Crystal record: BaLaScHfO6 (R3)

BaLaScHfO6 was derived from SrLa2HfO6 (R3) by replacing Sr by Ba, then replacing 50% of the La by Sc in an ordered pattern.

r2SCAN: meta-GGA DFT (our DFT code), gave the structure
HSE06: hybrid DFT (Quantum ESPRESSO), at the r2SCAN geometry
PBEsol: plane-wave DFT (our DFT code), relaxed for itself
SevenNet-0: machine-learned potential, relaxed for itself

Computing times, on virtual CPUs of a shared AMD EPYC server
Method | k-points | One run
r2SCAN (our DFT code) | 5×5×5 | 41 s on 1 CPU
PBEsol (our DFT code) | 5×5×5 | 30 s on 1 CPU
OFR2 (VASP) | 5×5×5 | not given
r2SCAN+D3(BJ) (our DFT code) | 5×5×5 | 27 s on 1 CPU
r2SCAN0 (VASP) | 3×3×3 | not given
HSE06 (Quantum ESPRESSO) | 3×3×3 | not given
HSE06+BSE (VASP) | 4×4×4 | not given
SevenNet-0 | n/a | under 1 s on 1 CPU
One run is the wall time to compute the 10-atom cell from scratch, at fixed geometry with those k-points, plus any analysis of its bands, orbitals and charges, which differs between methods. The time of a method with +BSE in its name includes its semilocal bands and screening, but not the run whose gap it borrows.

Trigonal, R3 (No. 146, hexagonal axes), with a = 5.706 Å, c = 16.151 Å
O 9b (0.0337, 0.3259, 0.1246), 9b (0.2406, 0.3524, 0.2723)
Ba 3a (0, 0, 0.9812)
Sc 3a (0, 0, 0.2074)
La 3a (0, 0, 0.7262)
Hf 3a (0, 0, 0.5182)

Ba has 3 O at 2.58 Å; La has 6 O at 2.36 to 2.52 Å; Hf has 6 O at 2.08 to 2.13 Å.

Band gap (eV): r2SCAN gives 4.94, HSE06 gives 5.84, PBEsol gives 4.32
Formation energy (eV/atom): r2SCAN gives −3.602, PBEsol gives −3.386, SevenNet-0 gives −3.384
Volume per atom (Å³): r2SCAN gives 15.18, PBEsol gives 14.86, SevenNet-0 gives 15.49
Mean static permittivity: r2SCAN gives 17.8, PBEsol gives 18.4
Bulk modulus (GPa): PBEsol gives 125, SevenNet-0 gives 115
Harmonic-mean electron mass (m_e): r2SCAN gives 0.747, PBEsol gives 0.622
Harmonic-mean hole mass (m_e): r2SCAN gives 2.14, PBEsol gives 2.03
Mean electronic permittivity: r2SCAN gives 4.12, PBEsol gives 4.51
Shear modulus (GPa): PBEsol gives 47, SevenNet-0 gives 44
Debye temperature from elasticity (K): PBEsol gives 362, SevenNet-0 gives 353

In r2SCAN the gap is indirect; the valence edge is mainly O p.

At 0 K, r2SCAN finds no imaginary vibration at the zone centre.